Relaxed structures: Pd4Ge2Si3

In Pd4Ge2Si3, every Ge atom was replaced by V, Sn or Pt. Each began in the structure of Pd4Ge2Si3, and the atoms and the lattice relaxed within its symmetry.

Pd4Ge2Si3 (Amm2), unstable to distortion according to a learned potential, relaxed in PBE (GPAW):
{"group": "Amm2", "cell": {"a": 3.096, "b": 10.759, "c": 8.658}, "sites": [["Ge", "4d", 0, 0.1273, 0.847], ["Pd", "2a", 0, 0, 0.3019], ["Pd", "2b", 0.5, 0, 0.5982], ["Pd", "4e", 0.5, 0.2177, 0.1709], ["Si", "2b", 0.5, 0, 0.075], ["Si", "4d", 0, 0.1684, 0.4945]]}

Pd4V2Si3 (Amm2), unstable to distortion according to a learned potential, relaxed in PBE (GPAW):
{"group": "Amm2", "cell": {"a": 2.999, "b": 10.97, "c": 7.843}, "sites": [["Pd", "2a", 0, 0, 0.2978], ["Pd", "2b", 0.5, 0, 0.6069], ["Pd", "4e", 0.5, 0.211, 0.1769], ["Si", "2b", 0.5, 0, 0.0466], ["Si", "4d", 0, 0.1726, 0.4883], ["V", "4d", 0, 0.1208, 0.8591]]}

Pd4Sn2Si3 (Amm2), unstable to distortion according to a learned potential, relaxed in PBE (GPAW):
{"group": "Amm2", "cell": {"a": 3.014, "b": 9.431, "c": 12.791}, "sites": [["Pd", "2a", 0, 0, 0.3639], ["Pd", "2b", 0.5, 0, 0.5524], ["Pd", "4e", 0.5, 0.2242, 0.1334], ["Si", "2b", 0.5, 0, 0.2168], ["Si", "4d", 0, 0.1995, 0.4949], ["Sn", "4d", 0, 0.1667, 0.8051]]}

Pd4Sn2Si3 (Amm2), held on the lattice of Pd4Ge2Si3, relaxed in r2SCAN (VASP):
{"group": "Amm2", "cell": {"a": 3.136, "b": 10.434, "c": 8.692}, "sites": [["Pd", "2a", 0, 0, 0.2994], ["Pd", "2b", 0.5, 0, 0.5928], ["Pd", "4e", 0.5, 0.2172, 0.162], ["Si", "2b", 0.5, 0, 0.0858], ["Si", "4d", 0, 0.1596, 0.5014], ["Sn", "4d", 0, 0.1335, 0.8476]]}

Pd4Sn2Si3 (Amm2), held on the lattice of Pd4Ge2Si3, relaxed in PBE (GPAW):
{"group": "Amm2", "cell": {"a": 3.097, "b": 10.758, "c": 8.659}, "sites": [["Pd", "2a", 0, 0, 0.3021], ["Pd", "2b", 0.5, 0, 0.5939], ["Pd", "4e", 0.5, 0.2138, 0.1626], ["Si", "2b", 0.5, 0, 0.0849], ["Si", "4d", 0, 0.1607, 0.4992], ["Sn", "4d", 0, 0.1327, 0.8478]]}
